Computed properties of In3GaAl2Sb5P (Cm)

In3GaAl2Sb5P was modelled from In3GaAl2As6 (Cm; itself made from InAs by substitution) by replacing 16.7% of the As by P in an ordered pattern, then replacing As by Sb.

Method
VASP relaxed the cell in r2SCAN, with PBE PAW potentials (Al, P, Ga_d, In_d, Sb), a 520 eV cutoff, Gaussian smearing of 0.1 eV. That geometry also served for the hybrid HSE06 (VASP).

Computing times, on virtual CPUs of a shared Intel Xeon server
Method | k-points | One run
r2SCAN (VASP) | 6×6×2 | 5 min on 6 CPUs
MS0 (VASP) | 6×6×2 | 3 min on 6 CPUs
LAK (VASP) | 6×6×2 | 4.1 min on 8 CPUs
PBEsol0 (VASP) | 4×4×1 | 7.2 min on 8 CPUs
HSE06 (VASP) | 4×4×1 | 10 min on 12 CPUs
One run is the wall time to compute the 12-atom cell from scratch, at fixed geometry with those k-points, plus any analysis of its bands, orbitals and charges, which differs between methods.

Spin-orbit coupling is left out of the properties listed below, though the crystal holds Sb. The formation energy's elemental references include orthorhombic P. Optical values are for the mean permittivity over polarisations, from direct transitions, broadened by 0.1 eV or more, and lack excitons, local fields and phonons. They have a k-mesh of their own (8×8×4), which can leave them a few per cent off. For HSE06 they come from the transitions of r2SCAN, all moved by the difference between the direct gaps, which can jump by a few tenths of an eV where that gap changes its k-point or its bands. The onset of absorption is not the band gap. In tests on known crystals, it was typically 23% too low in PBEsol and 8% too low in r2SCAN, but 9% too high with the hybrid HSE06.

Structure
data_In3GaAl2Sb5P
_symmetry_space_group_name_H-M 'Cm'
_symmetry_Int_Tables_number 8
_cell_length_a 14.648
_cell_length_b 4.42
_cell_length_c 12.491
_cell_angle_alpha 90
_cell_angle_beta 115.44
_cell_angle_gamma 90
loop_
_atom_site_label
_atom_site_fract_x
_atom_site_fract_y
_atom_site_fract_z
Al1 0.4992 0 0.3738
Al2 0.1545 0 0.1934
Ga1 0.1633 0 0.7072
P1 0.0093 0 0.0091
Sb1 0.3301 0 0.6754
Sb2 0.0053 0 0.4977
Sb3 0.6554 0 0.3165
Sb4 0.3305 0 0.1725
Sb5 0.6691 0 0.8294
In1 0.506 0 0.894
In2 0.8296 0 0.5371
In3 0.8479 0 0.0438

Properties
Property | Method and value
Band gap (eV) | r2SCAN gives 0.62, HSE06 gives 0.90
Formation energy (eV/atom) | r2SCAN gives −0.265
Volume per atom (Å³) | r2SCAN gives 30.43
Onset of strong absorption (10 per μm), in eV | r2SCAN gives 1.73, HSE06 gives 1.94

In r2SCAN the gap is direct; the valence edge is mainly Sb p. All-electron LDA (VWN) in the program FLEUR disagrees on the band gap, giving 0.05 eV. LDA in the program GPAW disagrees on the band gap, giving 0.07 eV.

Stability
At 0 K, the machine-learned potential PET-MAD-S 1.6 finds no imaginary vibration in a supercell of 48 atoms.